Crystal record: PtNi2Te3S3 (R3)

PtNi2Te3S3 was built from PtPd2Te3Se3 (R3; itself made from PdTe2 by substitution) by replacing Pd by Ni, then replacing Se by S.

How was it computed?
We optimised the atoms and lattice with plane-wave r2SCAN+rVV10 in VASP, keeping the symmetry. We then ran SOGGA11 (VASP) on the result. For comparison we relaxed it with rev-vdW-DF2 (VASP).

Computing times, on virtual CPUs of a shared AMD EPYC server
Method | k-points | One run
r2SCAN+rVV10 (VASP) | 7×7×7 | not given
rev-vdW-DF2 (VASP) | 7×7×7 | not given
SOGGA11 (VASP) | 7×7×7 | not given
PBEsol+DMFT (w2dynamics) | 6×6×6 | 17 min on 8 CPUs
One run is the wall time to compute the 9-atom cell from scratch, at fixed geometry with those k-points, plus any analysis of its bands, orbitals and charges, which differs between methods. DMFT's k-points and times are for primitive cells, which can have fewer atoms, and one run covers its bands and all the iterations of its loop.

The properties listed below are for a state with no moment on Ni. The formation energy's elemental references include the S8 molecule. SOGGA11 is a GGA of the Minnesota family, which keeps the gradient expansion to second order and was otherwise fitted to molecules. The density of states is a broadened average over interpolated bands, and can be 20% or more from the value at the Fermi level itself. The k-mesh alone can make changes of about 3% in the density of states, so its trend here is hardly resolved.

What does the calculation predict?
Property | Method and value
Formation energy (eV/atom) | r2SCAN+rVV10 gives −0.335, rev-vdW-DF2 gives −0.333
Volume per atom (Å³) | r2SCAN+rVV10 gives 19.38, rev-vdW-DF2 gives 19.30
Density of states within 0.4 eV of E_F (states/eV per atom) | r2SCAN+rVV10 gives 0.41, rev-vdW-DF2 gives 0.46, SOGGA11 gives 0.47

It has no band gap in r2SCAN+rVV10, and the states at the Fermi level are mainly Ni d and Te p. Dynamical mean-field theory (PBEsol+DMFT in w2dynamics; U = 8.5 eV and J = 0.93 eV on Ni d; a static U of 3 eV on S p and 2 eV on Te p) describes the paramagnet at 600 K. Such results depend on U and J, and some true Mott insulators stay metals. The paramagnet is a Fermi liquid. It has a mass enhancement of 1.1 and no large unscreened d moment.

Where are the atoms?
The crystal is trigonal, R3 (No. 146, hexagonal axes), with a = 6.385 Å, c = 14.819 Å. Its sites are S 9b (0.3305, 0.3166, 0.0808); Ni 3a (0, 0, 0.0074), 3a (0, 0, 0.6761); Te 9b (0.0019, 0.3476, 0.2451); Pt 3a (0, 0, 0.3389).